Relaxed structures: Mg6SiGe2

Films of Mg6SiGe2 with (100) faces were cut to different thicknesses. Each has the bulk's composition, and bare surfaces. Indices refer to the conventional cell of the ordered crystal (Immm). On the cubic axes of the simpler crystal in which Si and Ge aren't told apart, (100) is of the type {110}. The in-plane lattice was held at the bulk's, and all atoms relaxed.

Mg6SiGe2 (Immm), relaxed in PBE (Quantum ESPRESSO):
{"group": "Immm", "cell": {"a": 4.532, "b": 6.393, "c": 13.567}, "sites": [["Ge", "4i", 0, 0, 0.3333], ["Mg", "4h", 0, 0.2517, 0.5], ["Mg", "8l", 0, 0.2492, 0.1659], ["Si", "2a", 0, 0, 0]]}

The (100) surface of Mg6SiGe2 (Immm), 4.5 Å film, relaxed in PBE (Quantum ESPRESSO):
18
Lattice="13.5706 0 0 0 6.3946 0 0 0 15.2644" pbc="T T F"
Ge 2.27 3.197 6.479
Ge 11.301 3.197 6.479
Mg 0 1.693 6.592
Mg 4.543 1.695 6.642
Mg 9.027 1.695 6.642
Si 6.785 3.197 6.586
Mg 0 4.702 6.592
Mg 4.543 4.7 6.642
Mg 9.027 4.7 6.642
Mg 2.242 1.502 8.623
Mg 11.329 1.502 8.623
Mg 2.242 4.892 8.623
Mg 11.329 4.892 8.623
Si 0 0 8.679
Mg 6.785 1.504 8.673
Mg 6.785 4.89 8.673
Ge 4.515 0 8.786
Ge 9.055 0 8.786

The (100) surface of Mg6SiGe2 (Immm), 6.8 Å film, relaxed in PBE (Quantum ESPRESSO):
27
Lattice="13.5706 0 0 0 6.3946 0 0 0 17.5288" pbc="T T F"
Ge 2.263 3.197 6.348
Ge 11.308 3.197 6.348
Si 6.785 3.197 6.417
Mg 0 1.715 6.583
Mg 4.537 1.729 6.57
Mg 9.033 1.729 6.57
Mg 0 4.68 6.583
Mg 4.537 4.666 6.57
Mg 9.033 4.666 6.57
Si 0 0 8.764
Ge 4.525 0 8.764
Ge 9.046 0 8.764
Mg 2.255 1.678 8.764
Mg 6.785 1.691 8.764
Mg 11.315 1.678 8.764
Mg 2.255 4.716 8.764
Mg 6.785 4.704 8.764
Mg 11.315 4.716 8.764
Mg 0 1.715 10.945
Mg 0 4.68 10.945
Mg 4.537 1.729 10.959
Mg 9.033 1.729 10.959
Mg 4.537 4.666 10.959
Mg 9.033 4.666 10.959
Si 6.785 3.197 11.112
Ge 2.263 3.197 11.181
Ge 11.308 3.197 11.181

The (100) surface of Mg6SiGe2 (Immm), 9.1 Å film, relaxed in PBE (Quantum ESPRESSO):
36
Lattice="13.5706 0 0 0 6.3946 0 0 0 19.7932" pbc="T T F"
Ge 2.266 3.197 6.444
Ge 11.304 3.197 6.444
Si 6.785 3.197 6.524
Mg 0 1.718 6.605
Mg 4.542 1.725 6.605
Mg 9.028 1.725 6.605
Mg 0 4.677 6.605
Mg 4.542 4.669 6.605
Mg 9.028 4.669 6.605
Si 0 0 8.692
Ge 4.525 0 8.707
Ge 9.045 0 8.707
Mg 2.255 1.615 8.75
Mg 6.785 1.631 8.78
Mg 11.316 1.615 8.75
Mg 2.255 4.78 8.75
Mg 6.785 4.764 8.78
Mg 11.316 4.78 8.75
Mg 0 1.567 11.013
Mg 4.53 1.583 11.043
Mg 9.04 1.583 11.043
Mg 0 4.828 11.013
Mg 4.53 4.812 11.043
Mg 9.04 4.812 11.043
Ge 2.26 3.197 11.086
Si 6.785 3.197 11.101
Ge 11.31 3.197 11.086
Mg 2.243 1.472 13.188
Mg 6.785 1.48 13.188
Mg 11.328 1.472 13.188
Mg 2.243 4.922 13.188
Mg 6.785 4.915 13.188
Mg 11.328 4.922 13.188
Si 0 0 13.269
Ge 4.519 0 13.349
Ge 9.052 0 13.349
